Relaxed structures: HfPtSi2

The amount of Au in strained HfPtSi2 was varied, by putting it in place of one Pt atom in cells of 32 and 16 atoms. In each cell the atoms and the lattice normal to the strained plane relaxed.

HfPtSi2 (Pmc21), under -1.2% of biaxial strain in the (010) plane (on the ordered crystal's own axes), relaxed in PBE (VASP):
{"group": "Pmc2_1", "cell": {"a": 3.12, "b": 6.901, "c": 6.082}, "sites": [["Hf", "2b", 0.5, 0.446, 0.4964], ["Pt", "2a", 0, 0.0696, 0.5074], ["Si", "2a", 0, 0.2684, 0.1695], ["Si", "2b", 0.5, 0.1759, 0.8267]]}

Au substituting for Pt in HfPtSi2 (Pmc21), under -1.2% of biaxial strain in the (010) plane (on the ordered crystal's own axes), 12.5% Au, relaxed in PBE (VASP):
32
Lattice="-6.0816 -6.2402 -0.0044 -6.0816 6.2402 -0.0044 -6.0866 0 -6.9311" pbc="T T T"
Pt -9.079 -3.086 -6.453
Pt -9.09 0 -6.455
Pt -9.079 3.086 -6.453
Au -15.155 0 -6.412
Si -13.175 -1.633 -5.698
Si -7.138 -1.533 -5.718
Si -7.138 1.533 -5.718
Si -13.175 1.633 -5.698
Si -11.127 -3.123 -5.078
Si -11.143 0 -5.082
Si -11.127 3.123 -5.078
Si -5.104 0 -5.034
Hf -9.154 -4.672 -3.834
Hf -9.141 -1.561 -3.848
Hf -9.141 1.561 -3.848
Hf -9.154 4.672 -3.834
Hf -12.184 -1.559 -3.107
Hf -6.117 -1.565 -3.087
Hf -12.184 1.559 -3.107
Hf -6.117 1.565 -3.087
Si -8.097 -3.141 -1.861
Si -8.094 0 -1.903
Si -1.999 0 -1.861
Si -8.097 3.141 -1.861
Si -10.169 -1.601 -1.262
Si -10.169 1.601 -1.262
Si -4.119 -1.544 -1.218
Si -4.119 1.544 -1.218
Pt -6.041 -3.153 -0.497
Pt -12.086 0 -0.496
Pt -6.079 0 -0.469
Pt -6.041 3.153 -0.497

Au substituting for Pt in HfPtSi2 (Pmc21), under -1.2% of biaxial strain in the (010) plane (on the ordered crystal's own axes), 25% Au, relaxed in PBE (VASP):
16
Lattice="0 -6.2402 0 6.0816 3.1201 0.0095 0.0107 0 6.953" pbc="T T T"
Pt 3.093 -3.12 0.484
Au 3.082 0 0.523
Si 5.077 -1.608 1.246
Si 5.077 1.608 1.246
Si 1.034 -3.12 1.854
Si 0.996 0 1.916
Hf 3.026 -4.671 3.11
Hf 3.026 -1.57 3.11
Hf 6.059 -1.553 3.862
Hf 6.059 1.553 3.862
Si 4.082 -3.12 5.097
Si 4.072 0 5.053
Si 1.983 -4.641 5.701
Si 1.983 -1.599 5.701
Pt 0.013 -3.12 6.482
Pt 0.078 0 6.453
